Relaxed structures: ScIn6GaN8

One point defect at a time was put into ScIn6GaN8: N vacancy (site 7 of 8); In interstitial. The perfect cell has 32 atoms. Its lattice was held, and the atoms relaxed.

ScIn6GaN8 (Pm), relaxed in PBEsol:
{"group": "Pm", "cell": {"a": 6.064, "b": 3.485, "c": 11.185, "beta": 90.06}, "sites": [["Ga", "1a", 0.9954, 0, 0.2486], ["In", "1a", 0.0011, 0, 0.751], ["In", "1a", 0.6684, 0, 0.0057], ["In", "1a", 0.6706, 0, 0.4936], ["In", "1b", 0.1623, 0.5, 0.4905], ["In", "1b", 0.1661, 0.5, 0.0098], ["In", "1b", 0.4983, 0.5, 0.7491], ["N", "1a", 0.0011, 0, 0.5589], ["N", "1a", 0.6671, 0, 0.8126], ["N", "1a", 0.6812, 0, 0.2992], ["N", "1a", 0.9989, 0, 0.0739], ["N", "1b", 0.1535, 0.5, 0.2961], ["N", "1b", 0.1674, 0.5, 0.8162], ["N", "1b", 0.4975, 0.5, 0.5547], ["N", "1b", 0.5012, 0.5, 0.0693], ["Sc", "1b", 0.5031, 0.5, 0.2525]]}

A neutral N vacancy (site 7 of 8) in ScIn6GaN8 (Pm), 32-atom cell, relaxed in PBEsol:
31
Lattice="0 -6.9691 0 6.0636 -3.4846 0.0029 0.0055 3.4846 11.185" pbc="T T T"
In 5.034 -8.711 0.102
In 2.011 -6.963 0.068
In 5.059 -5.227 0.103
In 2.011 -3.49 0.068
N 3.039 -5.227 0.844
N 3.012 -1.742 0.802
N 6.06 -6.972 0.866
N 6.06 -3.482 0.866
Ga 0.03 -3.621 2.799
Sc 2.98 -1.742 2.837
Ga 0.03 0.136 2.799
Sc 2.988 -5.227 2.884
N 1.909 -6.942 3.348
N 1.909 -3.511 3.348
N 5.081 -8.711 3.352
In 5.129 -5.227 5.245
In 2.008 -3.494 5.548
In 5.088 -1.742 5.537
In 2.008 0.01 5.548
N 3.118 -5.227 6.144
N 6.056 -6.936 6.237
N 6.056 -3.517 6.237
N 3.049 -1.742 6.201
In 3.07 -5.227 8.342
In 6.066 -6.956 8.387
In 6.066 -3.498 8.387
In 3.049 -1.742 8.383
N 5.057 -5.227 9.142
N 2.033 -3.493 9.09
N 5.065 -1.742 9.131
N 2.033 0.008 9.09

A neutral In interstitial in ScIn6GaN8 (Pm), 32-atom cell, relaxed in PBEsol:
33
Lattice="0 -6.9691 0 6.0636 -3.4846 0.0029 0.0055 3.4846 11.185" pbc="T T T"
In 5.132 -8.677 0.121
In 2.057 -6.862 0.132
N 0.088 -3.342 0.509
N 3.061 -5.071 0.794
N 3.133 -1.595 0.833
N 0.022 -0.035 0.803
Ga 0.205 -3.215 2.387
Ga 5.973 -4.004 2.662
Sc 3.125 -4.854 2.842
Sc 3.14 -1.554 2.889
N 5.055 -5.568 3.249
N 1.932 -3.09 3.246
N 1.823 -6.817 3.383
In 0.266 -5.239 3.651
N 4.53 -2.985 3.664
In 5.016 -5.278 5.426
In 1.875 -3.423 5.44
In 1.939 0.055 5.601
In 4.839 -1.964 5.891
N 2.993 -5.136 6.139
N 5.926 -7.069 6.203
N 2.82 -1.735 6.293
N 6.028 -3.642 6.366
In 3.061 -5.123 8.324
In 6.05 -6.941 8.355
In 2.923 -1.71 8.441
In 0.012 -0.043 8.497
N 4.995 -1.737 8.954
N 2.055 0.113 9.052
N 5.03 -5.253 9.164
N 1.974 -3.467 9.156
In 5.013 -1.657 11.08
In 2.163 0.185 11.176
